Sn2GeCdSe4 (Pm)

Sn2GeCdSe4 was derived from Sn3ZnO4 (Pm; itself made from SnO by substitution) by replacing 33.3% of the Sn by Ge in an ordered pattern, then replacing O by Se, then replacing Zn by Cd.

Our DFT code relaxed the cell in r2SCAN+rVV10, with our DFT code's soft PAW datasets, plane waves to 500 eV, Gaussian smearing of 0.1 eV. That geometry also served for the hybrid r2SCAN0 (our DFT code). A copy was also relaxed with rVV10 (our DFT code).

Computing times, on virtual CPUs of a shared AMD EPYC server
Method | k-points | One run
r2SCAN+rVV10 (our DFT code) | 9×9×4 | 3.9 min on 2 CPUs
r2SCAN+rVV10 (VASP) | 9×9×4 | not given
rVV10 (our DFT code) | 9×9×4 | 3.1 min on 1 CPU
r2SCAN (our DFT code) | 9×9×4 | 4.3 min on 4 CPUs
HSE06 (our DFT code) | 9×9×4 | 3.5 min on 12 CPUs
r2SCAN0 (our DFT code) | 5×5×2 | 2.1 min on 2 CPUs
One run is the wall time to compute the 8-atom cell from scratch, at fixed geometry with those k-points, plus any analysis of its bands, orbitals and charges, which differs between methods.

r2SCAN0 is a global hybrid on r2SCAN. r2SCAN0 typically makes a semiconductor's gap 0.7 eV too wide.

data_Sn2GeCdSe4
_symmetry_space_group_name_H-M 'Pm'
_symmetry_Int_Tables_number 6
_cell_length_a 4.382
_cell_length_b 4.042
_cell_length_c 11.63
_cell_angle_alpha 90
_cell_angle_beta 98.01
_cell_angle_gamma 90
loop_
_atom_site_label
_atom_site_fract_x
_atom_site_fract_y
_atom_site_fract_z
Se1 0.2442 0 0.589
Se2 0.8988 0.5 0.7964
Se3 0.0527 0 0.0836
Se4 0.6448 0.5 0.3294
Cd1 0.655 0.5 0.5608
Ge1 0.274 0 0.8052
Sn1 0.6434 0.5 0.014
Sn2 0.087 0 0.3215

Cd has 6 Se at 2.68 to 3.26 Å; Ge has 3 Se at 2.50 to 2.60 Å.

Method | Band gap (eV) | Formation energy (eV/atom) | Volume per atom (Å³)
r2SCAN+rVV10 | 0.00 | −0.429 | 25.50
r2SCAN0 | 0.23 | n/a | n/a
rVV10 | 0.00 | −0.407 | 27.07

It has no band gap in r2SCAN+rVV10.